Relaxed structures: PtCuAl4

Films of PtCuAl4 with (110) faces were cut to different thicknesses. Each has the bulk's composition, and bare surfaces. Indices refer to the conventional cell of the ordered crystal (Cmme). On the tetragonal axes of the simpler crystal in which Cu and Pt aren't told apart, (110) is of the type {112}. The in-plane lattice was held at the bulk's, and all atoms relaxed.

PtCuAl4 (Cmme), relaxed in PBEsol (VASP):
{"group": "Cmme", "cell": {"a": 5.124, "b": 8.509, "c": 8.495}, "sites": [["Al", "4g", 0, 0.25, 0.0852], ["Al", "4g", 0, 0.25, 0.4047], ["Al", "8m", 0, 0.0903, 0.7527], ["Cu", "4a", 0.25, 0, 0], ["Pt", "4b", 0.25, 0, 0.5]]}

The (110) surface of PtCuAl4 (Cmme), 4.4 Å film, relaxed in PBEsol (VASP):
12
Lattice="8.4967 0 0 0 4.9676 0 0 0 16.6307" pbc="T T F"
Al 6.786 4.866 6.963
Al 4.01 0.541 7.07
Al 1.072 0.637 7.127
Al 2.511 3.049 7.322
Pt 5.039 3.082 7.296
Cu 7.565 2.239 7.492
Cu 0.931 2.331 9.138
Pt 3.458 1.488 9.334
Al 5.985 1.522 9.309
Al 7.425 3.933 9.504
Al 4.487 4.029 9.561
Al 1.711 4.672 9.667

The (110) surface of PtCuAl4 (Cmme), 6.6 Å film, relaxed in PBEsol (VASP):
18
Lattice="8.4967 0 0 0 4.9676 0 0 0 18.8444" pbc="T T F"
Al 6.465 4.292 6.806
Al 3.64 0.56 7.083
Al 0.527 0.414 7.219
Pt 4.312 3.157 7.194
Cu 8.449 2.952 7.283
Al 6.368 1.732 7.951
Al 2.097 2.682 8.311
Cu 0.017 1.614 9.422
Pt 4.15 1.614 9.422
Al 4.991 4.098 9.422
Al 7.79 4.098 9.422
Al 2.097 0.546 10.534
Al 6.368 1.497 10.893
Cu 8.449 0.276 11.561
Al 0.527 2.814 11.626
Pt 4.312 0.072 11.651
Al 3.64 2.669 11.761
Al 6.465 3.904 12.038

The (110) surface of PtCuAl4 (Cmme), 8.9 Å film, relaxed in PBEsol (VASP):
24
Lattice="8.4967 0 0 0 4.9676 0 0 0 21.058" pbc="T T F"
Al 6.506 4.226 6.865
Al 3.564 0.549 7.117
Pt 4.323 3.149 7.205
Al 0.697 0.34 7.371
Cu 0.011 2.889 7.398
Al 6.391 1.671 7.913
Al 2.138 2.89 8.642
Pt 4.223 1.573 9.372
Cu 0.011 1.561 9.462
Al 7.748 4.043 9.54
Al 5.023 4.071 9.463
Al 2.109 0.276 10.186
Al 6.387 1.612 10.872
Al 0.748 2.812 11.518
Cu 8.486 0.326 11.596
Al 3.474 2.784 11.595
Pt 4.274 0.315 11.686
Al 6.358 3.965 12.416
Al 2.105 0.216 13.145
Al 7.799 1.547 13.687
Cu 8.486 3.966 13.66
Al 4.933 1.338 13.941
Pt 4.174 3.706 13.853
Al 1.99 2.629 14.193
